Relaxed structures: Cd8S5Te3

One point defect at a time was put into Cd8S5Te3: S vacancy (site 2 of 5); S vacancy (site 4 of 5); Te vacancy (site 3 of 3). The perfect cell has 32 atoms. Its lattice was held, and the atoms relaxed.

Cd8S5Te3 (Cm), relaxed in HSE06:
{"group": "Cm", "cell": {"a": 28.509, "b": 4.339, "c": 7.505, "beta": 94.91}, "sites": [["Cd", "2a", 0.0115, 0, 0.0061], ["Cd", "2a", 0.1314, 0.5, 0.8952], ["Cd", "2a", 0.1342, 0, 0.3588], ["Cd", "2a", 0.2462, 0, 0.7501], ["Cd", "2a", 0.2506, 0.5, 0.2496], ["Cd", "2a", 0.3633, 0.5, 0.6243], ["Cd", "2a", 0.3654, 0, 0.1175], ["Cd", "2a", 0.4991, 0, 0.4981], ["S", "2a", 0.1011, 0, 0.0322], ["S", "2a", 0.2211, 0.5, 0.9115], ["S", "2a", 0.2237, 0, 0.4045], ["S", "2a", 0.3362, 0, 0.7792], ["S", "2a", 0.3403, 0.5, 0.2789], ["Te", "2a", 0.0977, 0.5, 0.5339], ["Te", "2a", 0.4627, 0.5, 0.6653], ["Te", "2a", 0.4656, 0, 0.1448]]}

Cd8S5Te3 (Cm), relaxed in PBEsol:
{"group": "Cm", "cell": {"a": 28.208, "b": 4.289, "c": 7.423, "beta": 94.9}, "sites": [["Cd", "2a", 0.0124, 0, 0.0066], ["Cd", "2a", 0.1316, 0.5, 0.8953], ["Cd", "2a", 0.1346, 0, 0.3593], ["Cd", "2a", 0.2458, 0, 0.7501], ["Cd", "2a", 0.2505, 0.5, 0.2497], ["Cd", "2a", 0.3627, 0.5, 0.6243], ["Cd", "2a", 0.3647, 0, 0.117], ["Cd", "2a", 0.4989, 0, 0.4968], ["S", "2a", 0.1016, 0, 0.0324], ["S", "2a", 0.2214, 0.5, 0.9118], ["S", "2a", 0.2241, 0, 0.4049], ["S", "2a", 0.336, 0, 0.779], ["S", "2a", 0.3405, 0.5, 0.2791], ["Te", "2a", 0.0975, 0.5, 0.5341], ["Te", "2a", 0.4624, 0.5, 0.6669], ["Te", "2a", 0.4652, 0, 0.1429]]}

A neutral S vacancy (site 2 of 5) in Cd8S5Te3 (Cm), 32-atom cell, relaxed in HSE06:
31
Lattice="-0.6525 4.3385 7.4762 0.6525 4.3385 -7.4762 -14.2547 -2.1693 -0.02" pbc="T T T"
Cd -13.297 2.179 -7.404
Cd -6.61 4.341 -5.577
S -4.08 4.339 -5.437
Cd -10.109 2.27 -4.737
S -7.54 2.177 -4.537
Cd 0.292 2.172 -3.743
Cd -13.801 4.336 -3.615
Te -11.023 4.338 -3.113
Cd -3.626 4.337 -2.875
Te -0.841 4.333 -2.451
Cd -6.947 1.814 -2.144
S -4.508 2.164 -1.686
S -4.541 6.503 -1.705
Cd -10.578 -0.002 -0.76
S -7.948 0.004 -0.679
Cd -9.86 4.35 -0.398
Cd -13.909 2.165 0.087
S -11.383 2.176 0.292
S -11.411 6.507 0.291
Cd -3.889 2.209 0.89
Cd -3.957 6.463 0.867
Te -1.125 6.5 1.091
Te -1.041 2.18 1.226
Cd -7.599 4.34 1.337
S -4.976 4.33 1.959
Cd -10.765 2.068 2.743
S -8.2 2.166 2.928
Te -11.83 4.339 3.985
Cd -4.299 4.328 4.509
Te -1.526 4.342 4.991
Cd -7.629 2.526 5.324

A neutral S vacancy (site 2 of 5) in Cd8S5Te3 (Cm), 32-atom cell, relaxed in PBEsol:
31
Lattice="-0.6453 4.2895 7.3951 0.6453 4.2895 -7.3951 -14.1041 -2.1447 -0.0204" pbc="T T T"
Cd -13.132 2.181 -7.35
S -4.025 4.262 -5.373
Cd -10.019 2.259 -4.697
S -7.46 2.15 -4.507
Cd 0.232 2.14 -3.696
Cd -13.666 4.31 -3.613
Te -10.897 4.371 -3.148
Cd -3.623 4.259 -2.82
Te -0.844 4.313 -2.424
Cd -6.834 1.558 -2.184
Cd -7.213 6.288 -1.768
S -4.452 2.069 -1.675
S -4.645 6.338 -1.667
Cd -10.445 0.109 -0.753
S -7.88 -0.066 -0.62
Cd -9.621 4.519 -0.545
Cd -13.655 2.251 0.047
S -11.137 2.349 0.215
S -11.258 6.5 0.252
Cd -3.928 6.362 0.821
Cd -3.808 2.127 0.863
Te -1.116 6.463 1.064
Te -0.962 2.234 1.151
Cd -7.453 4.342 1.419
Cd -7.193 0.082 1.899
S -4.894 4.233 1.932
Cd -10.583 2.135 2.658
S -8.07 2.204 3.002
Te -11.747 4.322 3.941
Cd -4.346 4.153 4.488
Te -1.575 4.273 4.939

A neutral S vacancy (site 2 of 5) in Cd8S5Te3 (Cm), 32-atom cell, relaxed in r2SCAN:
31
Lattice="-0.6483 4.3367 7.4677 0.6483 4.3367 -7.4677 -14.2247 -2.1684 -0.0254" pbc="T T T"
Cd -13.261 2.17 -7.405
Cd -6.601 4.343 -5.566
S -4.069 4.339 -5.431
Cd -10.084 2.27 -4.744
S -7.514 2.162 -4.542
Cd 0.282 2.169 -3.733
Cd -13.767 4.337 -3.609
Te -10.986 4.337 -3.111
Cd -3.634 4.336 -2.869
Te -0.849 4.334 -2.445
Cd -6.953 1.813 -2.135
S -4.509 2.163 -1.68
S -4.553 6.496 -1.7
Cd -10.567 0.001 -0.761
S -7.943 0.004 -0.662
Cd -9.791 4.352 -0.414
Cd -13.866 2.174 0.08
S -11.341 2.196 0.274
S -11.371 6.488 0.274
Cd -3.871 2.206 0.888
Cd -3.959 6.46 0.863
Te -1.128 6.498 1.092
Te -1.02 2.18 1.224
Cd -7.567 4.339 1.316
S -4.967 4.324 1.954
Cd -10.737 2.067 2.726
S -8.172 2.181 2.917
Te -11.804 4.338 3.972
Cd -4.316 4.323 4.505
Te -1.539 4.337 4.989
Cd -7.645 2.513 5.33

A neutral S vacancy (site 4 of 5) in Cd8S5Te3 (Cm), 32-atom cell, relaxed in HSE06:
31
Lattice="-0.6525 4.3385 7.4762 0.6525 4.3385 -7.4762 -14.2547 -2.1693 -0.02" pbc="T T T"
Cd -6.873 4.04 -5.545
S -4.29 4.289 -5.33
Cd -9.264 2.175 -5.013
Cd -13.812 4.294 -3.804
Te -10.991 4.163 -3.678
Cd -3.67 4.348 -2.783
Te -0.844 4.329 -2.558
S -4.523 2.162 -1.569
S -4.525 6.52 -1.622
Cd -6.995 2.165 -1.181
Cd -10.55 -0.008 -0.928
Cd -10.548 4.35 -0.917
S -7.965 -0.073 -0.659
S -7.956 4.413 -0.657
Cd -13.998 2.159 0.003
Cd -13.933 6.518 0.009
S -11.451 2.167 0.16
S -11.386 6.513 0.183
Cd -3.971 6.512 0.945
Cd -4.002 2.167 1.033
Te -1.15 2.155 1.093
Te -1.123 6.522 1.058
Cd -7.501 4.594 1.927
S -4.914 4.388 2.157
Cd -10.71 2.168 2.639
S -8.156 2.167 2.933
Cd -14.455 4.39 3.639
Te -11.635 4.521 3.786
Cd -4.238 4.33 4.7
Te -1.383 4.354 4.892
Cd -7.709 2.18 5.47

A neutral S vacancy (site 4 of 5) in Cd8S5Te3 (Cm), 32-atom cell, relaxed in PBEsol:
31
Lattice="-0.6453 4.2895 7.3951 0.6453 4.2895 -7.3951 -14.1041 -2.1447 -0.0204" pbc="T T T"
Cd -6.825 3.984 -5.476
S -4.262 4.239 -5.267
Cd -9.108 2.146 -4.959
Cd -13.657 4.232 -3.776
Te -10.859 4.089 -3.655
Cd -3.639 4.3 -2.751
Te -0.839 4.276 -2.524
S -4.471 2.135 -1.555
S -4.475 6.451 -1.602
Cd -6.926 2.141 -1.157
Cd -10.443 -0.011 -0.922
Cd -10.44 4.301 -0.913
S -7.887 -0.086 -0.649
S -7.875 4.375 -0.647
Cd -13.842 2.127 0.012
Cd -13.772 6.448 0.014
S -11.326 2.141 0.161
S -11.253 6.438 0.202
Cd -3.946 6.438 0.939
Cd -3.997 2.146 1.027
Te -1.124 6.451 1.03
Te -1.163 2.126 1.073
Cd -7.449 4.574 1.921
S -4.88 4.342 2.142
Cd -10.592 2.14 2.617
S -8.06 2.143 2.888
Cd -14.289 4.353 3.579
Te -11.495 4.489 3.73
Cd -4.178 4.282 4.65
Te -1.344 4.307 4.833
Cd -7.631 2.154 5.402

A neutral S vacancy (site 4 of 5) in Cd8S5Te3 (Cm), 32-atom cell, relaxed in r2SCAN:
31
Lattice="-0.6483 4.3367 7.4677 0.6483 4.3367 -7.4677 -14.2247 -2.1684 -0.0254" pbc="T T T"
Cd -6.877 4.011 -5.529
S -4.295 4.283 -5.324
Cd -9.205 2.171 -5.003
Cd -13.779 4.288 -3.812
Te -10.955 4.156 -3.689
Cd -3.674 4.344 -2.78
Te -0.846 4.324 -2.559
S -4.524 2.16 -1.57
S -4.516 6.52 -1.624
Cd -6.997 2.165 -1.154
Cd -10.529 -0.015 -0.931
Cd -10.528 4.353 -0.924
S -7.948 -0.087 -0.656
S -7.938 4.425 -0.655
Cd -13.966 2.153 -0.003
Cd -13.898 6.518 0.013
S -11.42 2.165 0.148
S -11.353 6.509 0.195
Cd -3.972 6.508 0.94
Cd -4.023 2.168 1.036
Te -1.165 2.154 1.088
Te -1.124 6.518 1.052
Cd -7.506 4.636 1.939
S -4.917 4.392 2.156
Cd -10.67 2.164 2.622
S -8.117 2.167 2.903
Cd -14.411 4.391 3.623
Te -11.591 4.518 3.77
Cd -4.224 4.332 4.693
Te -1.366 4.353 4.887
Cd -7.696 2.179 5.442

A neutral Te vacancy (site 3 of 3) in Cd8S5Te3 (Cm), 32-atom cell, relaxed in HSE06:
31
Lattice="-0.6525 4.3385 7.4762 0.6525 4.3385 -7.4762 -14.2547 -2.1693 -0.02" pbc="T T T"
S -4.059 4.356 -5.384
Cd -9.995 2.155 -4.793
S -7.451 2.168 -4.453
Te -11.166 4.33 -3.494
Cd -3.502 4.306 -2.769
Te -0.704 4.203 -2.528
Cd -7.061 2.152 -1.855
S -4.473 6.516 -1.651
S -4.496 2.164 -1.644
Cd -10.596 -0.003 -0.754
Cd -10.432 4.342 -0.788
S -7.963 -0.002 -0.662
S -7.857 4.344 -0.656
Cd -14.068 2.626 0.237
S -11.457 2.216 0.257
Cd -14.067 6.038 0.251
S -11.455 6.461 0.263
Cd -3.756 2.168 0.849
Cd -4.376 6.509 0.873
Te -0.937 2.166 1.018
Cd -7.294 0.023 1.859
Cd -7.268 4.317 1.881
S -4.686 4.325 2.101
Cd -10.689 2.183 2.687
S -8.136 2.172 3.032
Cd -0.302 6.511 2.986
Cd -0.417 2.166 3.736
Te -11.863 4.348 3.976
Cd -4.127 4.374 4.712
Te -1.333 4.474 4.954
Cd -7.728 2.189 5.604

A neutral Te vacancy (site 3 of 3) in Cd8S5Te3 (Cm), 32-atom cell, relaxed in PBEsol:
31
Lattice="-0.6453 4.2895 7.3951 0.6453 4.2895 -7.3951 -14.1041 -2.1447 -0.0204" pbc="T T T"
S -4.005 4.317 -5.318
Cd -9.882 2.129 -4.742
S -7.365 2.143 -4.405
Te -11.062 4.28 -3.461
Cd -3.461 4.256 -2.735
Te -0.683 4.131 -2.494
Cd -6.996 2.125 -1.835
S -4.453 2.138 -1.626
S -4.419 6.443 -1.639
Cd -10.319 4.293 -0.784
Cd -10.503 -0.002 -0.735
S -7.896 -0.002 -0.655
S -7.771 4.295 -0.648
S -11.349 2.199 0.255
Cd -13.931 2.643 0.252
Cd -13.928 5.927 0.261
S -11.348 6.381 0.26
Cd -3.702 2.143 0.837
Cd -4.337 6.434 0.867
Te -0.905 2.141 0.985
Cd -7.21 0.022 1.834
Cd -7.18 4.269 1.859
S -4.62 4.265 2.086
Cd -10.57 2.161 2.66
Cd -0.305 6.436 2.911
S -8.044 2.148 3.001
Cd -0.434 2.138 3.691
Te -11.757 4.301 3.935
Cd -4.075 4.326 4.665
Te -1.301 4.442 4.904
Cd -7.645 2.167 5.547

A neutral Te vacancy (site 3 of 3) in Cd8S5Te3 (Cm), 32-atom cell, relaxed in r2SCAN:
31
Lattice="-0.6483 4.3367 7.4677 0.6483 4.3367 -7.4677 -14.2247 -2.1684 -0.0254" pbc="T T T"
S -4.042 4.359 -5.379
Cd -9.965 2.152 -4.798
S -7.422 2.167 -4.453
Te -11.138 4.327 -3.499
Cd -3.5 4.305 -2.767
Te -0.701 4.196 -2.52
Cd -7.057 2.148 -1.855
S -4.464 6.515 -1.654
S -4.492 2.161 -1.643
Cd -10.407 4.34 -0.793
Cd -10.598 -0.002 -0.749
S -7.962 -0.002 -0.662
S -7.835 4.343 -0.655
S -11.445 2.222 0.251
Cd -14.057 2.666 0.25
Cd -14.053 5.996 0.261
S -11.443 6.452 0.257
Cd -3.734 2.167 0.844
Cd -4.371 6.506 0.872
Te -0.916 2.164 1.009
Cd -7.273 0.024 1.85
Cd -7.241 4.315 1.876
S -4.659 4.318 2.098
Cd -10.658 2.184 2.676
S -8.106 2.172 3.026
Cd -0.308 6.507 2.96
Cd -0.421 2.162 3.73
Te -11.84 4.347 3.965
Cd -4.116 4.373 4.707
Te -1.321 4.473 4.952
Cd -7.716 2.192 5.598
